Crystal record: VCr2Co4Rh (I4/mmm)

VCr2Co4Rh was built from VCr2Rh5 (I4/mmm) by replacing 80% of the Rh by Co in an ordered pattern.

We optimised the atoms and lattice with plane-wave PBEsol in VASP, keeping the symmetry.

Computing times, on virtual CPUs of a shared Intel Xeon server
Method | k-points | One run
PBEsol (VASP) | 9×9×9 | not given
PBEsol+DMFT (w2dynamics) | 10×10×10 | 12 min on 16 CPUs
One run is the wall time to compute the 8-atom cell from scratch, at fixed geometry with those k-points, plus any analysis of its bands, orbitals and charges, which differs between methods. DMFT's k-points and times are for primitive cells, which can have fewer atoms, and one run covers its bands and all the iterations of its loop.

The density of states is a broadened average over interpolated bands, and can be 20% or more from the value at the Fermi level itself. Bulk VCr2Co4Rh was computed with parallel spins. At its relaxed geometry under PBEsol, the lower of two antiparallel starts ends within 15 meV per magnetic atom, so the true order is left open.

data_VCr2Co4Rh
_symmetry_space_group_name_H-M 'I4/mmm'
_symmetry_Int_Tables_number 139
_cell_length_a 4.985
_cell_length_b 4.985
_cell_length_c 7.056
_cell_angle_alpha 90
_cell_angle_beta 90
_cell_angle_gamma 90
loop_
_atom_site_label
_atom_site_fract_x
_atom_site_fract_y
_atom_site_fract_z
V1 0 0 0
Cr1 0 0.5 0
Rh1 0 0 0.5
Co1 0.25 0.25 0.25

Its PBEsol energy of mixing from VCr2Rh5 and VCr2Co5 in the I4/mmm structure is +7 meV/atom.

Property | PBEsol
Formation energy (eV/atom) | −0.040
Spin moment per atom (μB) | 0.06
Volume per atom (Å³) | 10.96
Density of states within 0.4 eV of E_F (states/eV per atom) | 1.22

It has no band gap in PBEsol, and the states at the Fermi level are mainly Co d and Cr d. r2SCAN in the program GPAW has no result, as it didn't converge within the allowed steps. The machine-learned potential SevenNet-0 has no result, as it relaxes the crystal to another structure. Dynamical mean-field theory (PBEsol+DMFT in w2dynamics; U = 7.3 eV and J = 0.88 eV on Co d; U = 4.5 eV and J = 0.7 eV on Cr d; U = 4.5 eV and J = 0.67 eV on Rh d; U = 4.9 eV and J = 0.64 eV on V d) describes the paramagnet at 600 K. Such results depend on U and J. The paramagnet is a Fermi liquid. It has a mass enhancement of 1.5 and no large unscreened d moment.